Relaxed structures: ZnWO4

In ZnWO4, one Zn atom in 4 was replaced by Ca or Sc. All runs used one cell of 24 atoms, in which the atoms and the lattice relaxed.

Ca substituting for Zn in ZnWO4 (P2/c), 1 in 4, relaxed in HSE06:
24
Lattice="-4.7209 0 -4.9366 4.8805 0 -4.985 4.8007 -5.8219 -0.0242" pbc="T T T"
Zn 0.125 -1.139 -8.755
W 2.54 -3.977 -8.694
O 3.731 -5.133 -8.098
O 3.569 -2.351 -7.734
O 1.541 -3.545 -7.118
O 1.319 -0.807 -7.049
Ca 4.9 -4.786 -6.225
W 2.49 -1.856 -6.217
O 3.695 -0.743 -5.522
O -1.119 -0.807 -5.353
O -1.342 -3.545 -5.284
O 3.465 -3.416 -5.221
O 6.232 -2.351 -4.716
O 1.438 -2.24 -4.684
O 1.272 -5.01 -4.492
O 6.07 -5.133 -4.353
W 2.46 -3.923 -3.733
Zn 0.075 -1.139 -3.647
O 3.648 -5.01 -2.974
O 3.483 -2.24 -2.782
O 1.455 -3.416 -2.245
O 1.226 -0.743 -1.944
Zn 4.821 -4.7 -1.264
W 2.431 -1.856 -1.248

Ca substituting for Zn in ZnWO4 (P2/c), 1 in 4, relaxed in PBEsol:
24
Lattice="-4.6932 0 -4.9409 4.844 0 -4.9819 4.7686 -5.7764 -0.0205" pbc="T T T"
Zn 0.121 -1.084 -8.761
W 2.516 -3.942 -8.693
O 3.717 -5.118 -8.1
O 3.552 -2.331 -7.742
O 1.516 -3.526 -7.104
O 1.289 -0.787 -7.063
Ca 4.863 -4.754 -6.222
W 2.463 -1.842 -6.213
O 3.683 -0.714 -5.519
O -1.327 -3.526 -5.3
O -1.101 -0.787 -5.34
O 3.45 -3.391 -5.225
O 6.174 -2.331 -4.702
O 1.413 -2.219 -4.669
O 1.244 -4.997 -4.497
O 6.008 -5.118 -4.344
W 2.441 -3.895 -3.731
Zn 0.067 -1.084 -3.642
O 3.638 -4.997 -2.965
O 3.469 -2.219 -2.794
O 1.432 -3.391 -2.237
O 1.199 -0.714 -1.943
Zn 4.787 -4.709 -1.261
W 2.419 -1.842 -1.249

Ca substituting for Zn in ZnWO4 (P2/c), 1 in 4, relaxed in r2SCAN:
24
Lattice="-4.7058 0 -4.9497 4.8554 0 -4.9891 4.7806 -5.7872 -0.0197" pbc="T T T"
Zn 0.121 -1.099 -8.776
W 2.521 -3.959 -8.706
O 3.717 -5.127 -8.108
O 3.559 -2.336 -7.745
O 1.518 -3.534 -7.124
O 1.3 -0.787 -7.074
Ca 4.874 -4.754 -6.231
W 2.468 -1.838 -6.224
O 3.684 -0.717 -5.526
O -1.331 -3.534 -5.3
O -1.113 -0.787 -5.349
O 3.453 -3.396 -5.223
O 6.189 -2.336 -4.718
O 1.413 -2.22 -4.688
O 1.252 -5.005 -4.503
O 6.031 -5.127 -4.355
W 2.446 -3.911 -3.737
Zn 0.066 -1.099 -3.648
O 3.641 -5.005 -2.971
O 3.48 -2.22 -2.786
O 1.44 -3.396 -2.251
O 1.209 -0.717 -1.948
Zn 4.799 -4.705 -1.262
W 2.424 -1.838 -1.25

Ca substituting for Zn in ZnWO4 (P2/c), 1 in 4, relaxed in r2SCAN+D3(BJ):
24
Lattice="-4.6924 0 -4.9414 4.8382 0 -4.9777 4.7653 -5.759 -0.0181" pbc="T T T"
Zn 0.118 -1.085 -8.759
W 2.51 -3.941 -8.688
O 3.704 -5.111 -8.089
O 3.549 -2.327 -7.729
O 1.507 -3.516 -7.108
O 1.292 -0.775 -7.062
Ca 4.856 -4.726 -6.218
W 2.456 -1.826 -6.21
O 3.671 -0.705 -5.515
O -1.324 -3.516 -5.291
O -1.11 -0.775 -5.337
O 3.443 -3.377 -5.211
O 6.164 -2.327 -4.706
O 1.402 -2.212 -4.676
O 1.244 -4.992 -4.493
O 6.009 -5.111 -4.346
W 2.437 -3.897 -3.729
Zn 0.064 -1.085 -3.64
O 3.63 -4.992 -2.965
O 3.473 -2.212 -2.781
O 1.432 -3.377 -2.246
O 1.204 -0.705 -1.943
Zn 4.784 -4.691 -1.258
W 2.419 -1.826 -1.248

Ca substituting for Zn in ZnWO4 (P2/c), 1 in 4, relaxed in r2SCANh:
24
Lattice="-4.7001 0 -4.9373 4.8496 0 -4.9767 4.7749 -5.7738 -0.0197" pbc="T T T"
Zn 0.119 -1.101 -8.752
W 2.518 -3.951 -8.685
O 3.709 -5.113 -8.088
O 3.552 -2.332 -7.725
O 1.518 -3.524 -7.108
O 1.301 -0.785 -7.054
Ca 4.868 -4.74 -6.216
W 2.466 -1.833 -6.209
O 3.676 -0.717 -5.514
O -1.332 -3.524 -5.285
O -1.114 -0.785 -5.339
O 3.447 -3.386 -5.209
O 6.184 -2.332 -4.707
O 1.413 -2.217 -4.678
O 1.253 -4.993 -4.489
O 6.027 -5.113 -4.344
W 2.443 -3.903 -3.728
Zn 0.068 -1.101 -3.64
O 3.634 -4.993 -2.967
O 3.474 -2.217 -2.777
O 1.44 -3.386 -2.246
O 1.211 -0.717 -1.941
Zn 4.794 -4.689 -1.259
W 2.421 -1.833 -1.247

Sc substituting for Zn in ZnWO4 (P2/c), 1 in 4, spin-polarized, relaxed in HSE06:
24
Lattice="-4.6463 0 -4.9233 4.8127 0 -4.9802 4.7295 -5.7268 -0.0284" pbc="T T T"
W 2.51 -3.882 -8.68
Zn 0.092 -1.03 -8.707
O 3.771 -5.061 -7.982
O 3.509 -2.267 -7.734
O 1.467 -3.449 -7.1
O 1.258 -0.687 -6.947
Sc 4.833 -4.719 -6.218
W 2.439 -1.834 -6.225
O 3.65 -0.749 -5.501
O -1.05 -0.687 -5.432
O 3.484 -3.473 -5.261
O -1.259 -3.449 -5.279
O 1.446 -2.259 -4.661
O 6.158 -2.267 -4.702
O 5.896 -5.061 -4.454
O 1.262 -4.986 -4.493
W 2.427 -3.891 -3.728
Zn 0.116 -1.03 -3.672
O 3.592 -4.986 -2.963
O 3.408 -2.259 -2.795
O 1.37 -3.473 -2.195
O 1.205 -0.749 -1.955
Zn 4.75 -4.639 -1.266
W 2.415 -1.834 -1.231

Sc substituting for Zn in ZnWO4 (P2/c), 1 in 4, spin-polarized, relaxed in PBEsol:
24
Lattice="-4.63 0 -4.9401 4.777 0 -4.9795 4.7035 -5.6902 -0.0197" pbc="T T T"
W 2.48 -3.838 -8.69
Zn 0.135 -1.031 -8.723
O 3.691 -4.999 -7.961
O 3.473 -2.254 -7.756
O 1.446 -3.443 -7.12
O 1.221 -0.675 -6.965
Sc 4.795 -4.71 -6.219
W 2.421 -1.818 -6.195
O 3.65 -0.711 -5.482
O -1.037 -0.675 -5.435
O -1.263 -3.443 -5.279
O 3.456 -3.448 -5.283
O 6.117 -2.254 -4.683
O 1.402 -2.232 -4.639
O 1.209 -4.982 -4.484
O 5.9 -4.999 -4.478
W 2.407 -3.87 -3.73
Zn 0.048 -1.031 -3.676
O 3.604 -4.982 -2.975
O 3.412 -2.232 -2.821
O 1.357 -3.448 -2.177
O 1.164 -0.711 -1.977
Zn 4.722 -4.682 -1.26
W 2.393 -1.818 -1.265

Sc substituting for Zn in ZnWO4 (P2/c), 1 in 4, spin-polarized, relaxed in r2SCAN:
24
Lattice="-4.6343 0 -4.9465 4.79 0 -4.9939 4.7122 -5.6969 -0.0237" pbc="T T T"
W 2.492 -3.842 -8.71
Zn 0.134 -1.038 -8.738
O 3.711 -5.012 -7.994
O 3.488 -2.256 -7.77
O 1.459 -3.449 -7.133
O 1.233 -0.676 -6.985
Sc 4.809 -4.716 -6.236
W 2.433 -1.815 -6.21
O 3.66 -0.714 -5.502
O -1.038 -0.676 -5.441
O 3.468 -3.45 -5.28
O -1.265 -3.449 -5.292
O 6.131 -2.256 -4.703
O 1.408 -2.236 -4.659
O 1.229 -4.982 -4.501
O 5.908 -5.012 -4.479
W 2.414 -3.881 -3.74
Zn 0.061 -1.038 -3.688
O 3.6 -4.982 -2.979
O 3.421 -2.236 -2.82
O 1.361 -3.45 -2.199
O 1.169 -0.714 -1.977
Zn 4.732 -4.67 -1.266
W 2.396 -1.815 -1.269

Sc substituting for Zn in ZnWO4 (P2/c), 1 in 4, spin-polarized, relaxed in r2SCAN+D3(BJ):
24
Lattice="-4.621 0 -4.9336 4.7756 0 -4.9803 4.6983 -5.6774 -0.0234" pbc="T T T"
W 2.484 -3.836 -8.686
Zn 0.128 -1.03 -8.721
O 3.704 -5.008 -7.974
O 3.481 -2.252 -7.748
O 1.452 -3.435 -7.109
O 1.227 -0.666 -6.972
Sc 4.795 -4.69 -6.22
W 2.419 -1.806 -6.199
O 3.646 -0.708 -5.49
O -1.034 -0.666 -5.42
O -1.258 -3.435 -5.283
O 3.461 -3.434 -5.263
O 6.109 -2.252 -4.692
O 1.4 -2.229 -4.648
O 1.226 -4.97 -4.493
O 5.885 -5.008 -4.465
W 2.407 -3.869 -3.729
Zn 0.065 -1.03 -3.672
O 3.588 -4.97 -2.966
O 3.414 -2.229 -2.811
O 1.353 -3.434 -2.196
O 1.168 -0.708 -1.969
Zn 4.718 -4.657 -1.263
W 2.396 -1.806 -1.26

Sc substituting for Zn in ZnWO4 (P2/c), 1 in 4, spin-polarized, relaxed in r2SCANh:
24
Lattice="-4.6278 0 -4.9183 4.7878 0 -4.9697 4.7078 -5.6969 -0.0257" pbc="T T T"
W 2.494 -3.863 -8.665
Zn 0.103 -1.028 -8.7
O 3.742 -5.044 -7.967
O 3.494 -2.255 -7.721
O 1.452 -3.436 -7.088
O 1.243 -0.673 -6.949
Sc 4.808 -4.695 -6.206
W 2.422 -1.816 -6.206
O 3.639 -0.726 -5.488
O -1.043 -0.673 -5.411
O -1.252 -3.436 -5.272
O 3.47 -3.447 -5.248
O 6.122 -2.255 -4.69
O 1.422 -2.242 -4.648
O 1.246 -4.975 -4.488
O 5.874 -5.044 -4.445
W 2.414 -3.879 -3.721
Zn 0.097 -1.028 -3.66
O 3.582 -4.975 -2.953
O 3.406 -2.242 -2.794
O 1.358 -3.447 -2.194
O 1.189 -0.726 -1.954
Zn 4.728 -4.644 -1.262
W 2.405 -1.816 -1.236
